Relaxed structures: SnSi5C6

Biaxial strain was applied to SnSi5C6 in the (001) plane. Positive strain is tensile. Indices refer to the conventional cell of the ordered crystal (Cm). The atoms and the rest of the lattice relaxed, so that the only stress is the imposed one.

SnSi5C6 (Cm), -1.2% biaxial strain in the (001) plane, relaxed in r2SCAN (VASP):
{"group": "Cm", "cell": {"a": 11.618, "b": 3.111, "c": 7.569, "beta": 105.44}, "sites": [["C", "2a", 0.0162, 0.5, 0.1481], ["C", "2a", 0.0685, 0.5, 0.7642], ["C", "2a", 0.1612, 0, 0.4713], ["C", "2a", 0.236, 0, 0.1011], ["C", "2a", 0.3531, 0.5, 0.8454], ["C", "2a", 0.4125, 0.5, 0.416], ["Si", "2a", 0.0531, 0, 0.6093], ["Si", "2a", 0.1084, 0, 0.2189], ["Si", "2a", 0.2215, 0.5, 0.9511], ["Si", "2a", 0.3929, 0, 0.2701], ["Si", "2a", 0.4476, 0, 0.8975], ["Sn", "2a", 0.2789, 0.5, 0.5568]]}

SnSi5C6 (Cm), -1.2% biaxial strain in the (001) plane, relaxed in PBEsol (GPAW):
{"group": "Cm", "cell": {"a": 11.625, "b": 3.115, "c": 7.582, "beta": 105.48}, "sites": [["C", "2a", 0.0162, 0.5, 0.1482], ["C", "2a", 0.0684, 0.5, 0.7644], ["C", "2a", 0.1619, 0, 0.472], ["C", "2a", 0.236, 0, 0.1011], ["C", "2a", 0.3527, 0.5, 0.8445], ["C", "2a", 0.4124, 0.5, 0.4163], ["Si", "2a", 0.0531, 0, 0.61], ["Si", "2a", 0.1086, 0, 0.219], ["Si", "2a", 0.2211, 0.5, 0.9508], ["Si", "2a", 0.3928, 0, 0.27], ["Si", "2a", 0.4475, 0, 0.897], ["Sn", "2a", 0.2792, 0.5, 0.5568]]}

SnSi5C6 (Cm), -2.4% biaxial strain in the (001) plane, relaxed in r2SCAN (VASP):
{"group": "Cm", "cell": {"a": 11.477, "b": 3.074, "c": 7.607, "beta": 105.32}, "sites": [["C", "2a", 0.0158, 0.5, 0.1474], ["C", "2a", 0.0686, 0.5, 0.7642], ["C", "2a", 0.1608, 0, 0.4702], ["C", "2a", 0.236, 0, 0.1012], ["C", "2a", 0.3528, 0.5, 0.8449], ["C", "2a", 0.4125, 0.5, 0.4159], ["Si", "2a", 0.0531, 0, 0.609], ["Si", "2a", 0.1087, 0, 0.2194], ["Si", "2a", 0.2212, 0.5, 0.9512], ["Si", "2a", 0.3927, 0, 0.27], ["Si", "2a", 0.448, 0, 0.8981], ["Sn", "2a", 0.2798, 0.5, 0.5586]]}

SnSi5C6 (Cm), -2.4% biaxial strain in the (001) plane, relaxed in PBEsol (GPAW):
{"group": "Cm", "cell": {"a": 11.484, "b": 3.078, "c": 7.625, "beta": 105.35}, "sites": [["C", "2a", 0.0157, 0.5, 0.1473], ["C", "2a", 0.0685, 0.5, 0.7643], ["C", "2a", 0.1614, 0, 0.4708], ["C", "2a", 0.236, 0, 0.1011], ["C", "2a", 0.3523, 0.5, 0.8439], ["C", "2a", 0.4124, 0.5, 0.4162], ["Si", "2a", 0.0532, 0, 0.6097], ["Si", "2a", 0.1089, 0, 0.2196], ["Si", "2a", 0.2209, 0.5, 0.9509], ["Si", "2a", 0.3926, 0, 0.27], ["Si", "2a", 0.448, 0, 0.8976], ["Sn", "2a", 0.2801, 0.5, 0.5586]]}

SnSi5C6 (Cm), -3.6% biaxial strain in the (001) plane, relaxed in r2SCAN (VASP):
{"group": "Cm", "cell": {"a": 11.336, "b": 3.036, "c": 7.646, "beta": 105.2}, "sites": [["C", "2a", 0.0153, 0.5, 0.1467], ["C", "2a", 0.0687, 0.5, 0.764], ["C", "2a", 0.1604, 0, 0.4691], ["C", "2a", 0.236, 0, 0.1011], ["C", "2a", 0.3524, 0.5, 0.8445], ["C", "2a", 0.4124, 0.5, 0.4158], ["Si", "2a", 0.0531, 0, 0.6086], ["Si", "2a", 0.109, 0, 0.22], ["Si", "2a", 0.221, 0.5, 0.9512], ["Si", "2a", 0.3925, 0, 0.2699], ["Si", "2a", 0.4485, 0, 0.8987], ["Sn", "2a", 0.2807, 0.5, 0.5604]]}

SnSi5C6 (Cm), -3.6% biaxial strain in the (001) plane, relaxed in PBEsol (GPAW):
{"group": "Cm", "cell": {"a": 11.343, "b": 3.04, "c": 7.67, "beta": 105.24}, "sites": [["C", "2a", 0.0152, 0.5, 0.1465], ["C", "2a", 0.0686, 0.5, 0.764], ["C", "2a", 0.161, 0, 0.4696], ["C", "2a", 0.2359, 0, 0.101], ["C", "2a", 0.3519, 0.5, 0.8435], ["C", "2a", 0.4123, 0.5, 0.4161], ["Si", "2a", 0.0532, 0, 0.6092], ["Si", "2a", 0.1093, 0, 0.2204], ["Si", "2a", 0.2206, 0.5, 0.9509], ["Si", "2a", 0.3923, 0, 0.2699], ["Si", "2a", 0.4485, 0, 0.8984], ["Sn", "2a", 0.2811, 0.5, 0.5606]]}

SnSi5C6 (Cm), -3.6% biaxial strain in the (001) plane, other dimensions held, relaxed in r2SCAN (VASP):
{"group": "Cm", "cell": {"a": 11.336, "b": 3.036, "c": 7.513, "beta": 105.04}, "sites": [["C", "2a", 0.0158, 0.5, 0.147], ["C", "2a", 0.0688, 0.5, 0.7644], ["C", "2a", 0.1606, 0, 0.4698], ["C", "2a", 0.2362, 0, 0.1013], ["C", "2a", 0.3527, 0.5, 0.845], ["C", "2a", 0.4127, 0.5, 0.4158], ["Si", "2a", 0.0529, 0, 0.6093], ["Si", "2a", 0.1087, 0, 0.2193], ["Si", "2a", 0.2209, 0.5, 0.9512], ["Si", "2a", 0.3926, 0, 0.2697], ["Si", "2a", 0.4481, 0, 0.898], ["Sn", "2a", 0.2799, 0.5, 0.5591]]}

SnSi5C6 (Cm), -3.6% biaxial strain in the (001) plane, other dimensions held, relaxed in PBEsol (GPAW):
{"group": "Cm", "cell": {"a": 11.343, "b": 3.04, "c": 7.52, "beta": 105.07}, "sites": [["C", "2a", 0.0158, 0.5, 0.1469], ["C", "2a", 0.0687, 0.5, 0.7645], ["C", "2a", 0.1613, 0, 0.4705], ["C", "2a", 0.2362, 0, 0.1013], ["C", "2a", 0.3522, 0.5, 0.844], ["C", "2a", 0.4127, 0.5, 0.4161], ["Si", "2a", 0.053, 0, 0.6101], ["Si", "2a", 0.1089, 0, 0.2195], ["Si", "2a", 0.2205, 0.5, 0.9509], ["Si", "2a", 0.3925, 0, 0.2696], ["Si", "2a", 0.448, 0, 0.8975], ["Sn", "2a", 0.2803, 0.5, 0.5591]]}
